Computed properties of Nb2RuCo3 (P63/mmc)

This crystal was derived from Nb2FeCo3 (P63/mmc) by replacing Fe by Ru.

Method
We optimised the atoms and lattice with plane-wave r2SCAN in VASP, keeping the symmetry. We then ran all-electron WC (FLEUR) on the result. For comparison we relaxed it with PBEsol (VASP) and the machine-learned potential PET-OMat-S.

Computing times, on virtual CPUs of a shared Intel Xeon server
Method | k-points | One run
r2SCAN (VASP) | 8×8×4 | not given
r2SCAN (GPAW) | 8×8×4 | 7.1 min on 8 CPUs
PBEsol (VASP) | 8×8×4 | not given
WC (FLEUR) | 8×8×4 | not given
SCAN (VASP) | 8×8×4 | not given
PET-OMat-S | n/a | under 1 s on 1 CPU
One run is the wall time to compute the 12-atom cell from scratch, at fixed geometry with those k-points, plus any analysis of its bands, orbitals and charges, which differs between methods.

r2SCAN tends to overstate a metal's moments. The density of states is a broadened average over interpolated bands, and can be 20% or more from the value at the Fermi level itself. The spins were started parallel, and another order may lie lower.

Structure
The crystal is hexagonal (P63/mmc). Its primitive cell in POSCAR format:
Nb2RuCo3
1.0
4.7634 0 0
-2.3817 4.1252 0
0 0 8.2396
Ru Co Nb
2 6 4
Direct
0 0 0
0 0 0.5
0.1719 0.3437 0.75
0.6563 0.8281 0.75
0.1719 0.8281 0.75
0.8281 0.6563 0.25
0.3437 0.1719 0.25
0.8281 0.1719 0.25
0.6667 0.3333 0.9313
0.3333 0.6667 0.0687
0.3333 0.6667 0.4313
0.6667 0.3333 0.5687

Properties
Property | r2SCAN | PBEsol | PET-OMat-S | WC
Formation energy (eV/atom) | −0.098 | −0.204 | −0.162 | n/a
Spin moment per atom (μB) | 0.75 | 0.18 | n/a | 0.25
Volume per atom (Å³) | 13.49 | 12.93 | 13.38 | n/a
Bulk modulus (GPa) | n/a | n/a | 219 | n/a
Density of states within 0.4 eV of E_F (states/eV per atom) | 1.15 | 1.29 | n/a | 1.41

It has no band gap in r2SCAN, and the states at the Fermi level are mainly Co d and Nb d.

Stability
At 0 K, PET-OMat-S finds no imaginary vibration in a supercell of 48 atoms.